Relaxed structures: BN

The crystal structure of BN was changed from R3m to P63/mmc, P-6m2 or Fmm2. The composition was held, and the atoms and the lattice relaxed within each structure's symmetry.

BN (R3m), relaxed in rev-vdW-DF2 (VASP):
{"group": "R3m", "cell": {"a": 2.511, "c": 9.713}, "sites": [["B", "3a", 0, 0, 0.0003], ["N", "3a", 0, 0, 0.6673]]}
